Crystal record: DyScTe2 (R-3m)

The starting structure is that of DyS (Fm-3m), with half of the Dy replaced by Sc and S replaced by Te in one ordered arrangement.

VASP relaxed the cell in PBEsol, with PBE PAW potentials (Sc_sv, Te, Dy), a 500 eV cutoff, Gaussian smearing of 0.1 eV. That geometry also served for SCAN (VASP). A copy was also relaxed with the machine-learned potential SevenNet-0.

Computing times, on virtual CPUs of a shared server
Method | k-points | One run
PBEsol (VASP) | 10×10×10 | 3.6 min on 8 CPUs
SCAN (VASP) | 10×10×10 | 75 min on 2 CPUs
SevenNet-0 | n/a | under 1 s on 1 CPU
One run is the wall time to compute the 4-atom cell from scratch, at fixed geometry with those k-points, plus any analysis of its bands, orbitals and charges, which differs between methods.

A machine-learned potential finds that this structure, once disturbed, distorts and gains at least 28 meV per atom. The density of states is a broadened average over interpolated bands, and can be 20% or more from the value at the Fermi level itself. PBEsol: Without U the 4f levels lie too near the Fermi level. SCAN: Without U the 4f levels lie too near the Fermi level. The spins were started parallel, and another order may lie lower.

Property | PBEsol | SevenNet-0 | SCAN
Formation energy (eV/atom) | −1.367 | −1.257 | n/a
Spin moment per atom (μB) | 1.08 | n/a | 1.08
Volume per atom (Å³) | 26.67 | 27.35 | n/a
Bulk modulus (GPa) | n/a | 60 | n/a
Density of states at E_F (states/eV per atom) | 1.62 | n/a | 1.08

It has no band gap in PBEsol, and the states at the Fermi level are mainly Dy f. All-electron PBE in the program FLEUR disagrees on the density of states at E_F, giving 4.31 states/eV per atom.

At 0 K, SevenNet-0 finds it unstable, with imaginary vibration in a supercell of 16 atoms (down to 67i cm⁻¹).

data_DyScTe2
_symmetry_space_group_name_H-M 'R-3m'
_symmetry_Int_Tables_number 166
_cell_length_a 4.202
_cell_length_b 4.202
_cell_length_c 20.929
_cell_angle_alpha 90
_cell_angle_beta 90
_cell_angle_gamma 120
loop_
_atom_site_label
_atom_site_fract_x
_atom_site_fract_y
_atom_site_fract_z
Sc1 0 0 0
Te1 0 0 0.2554
Dy1 0 0 0.5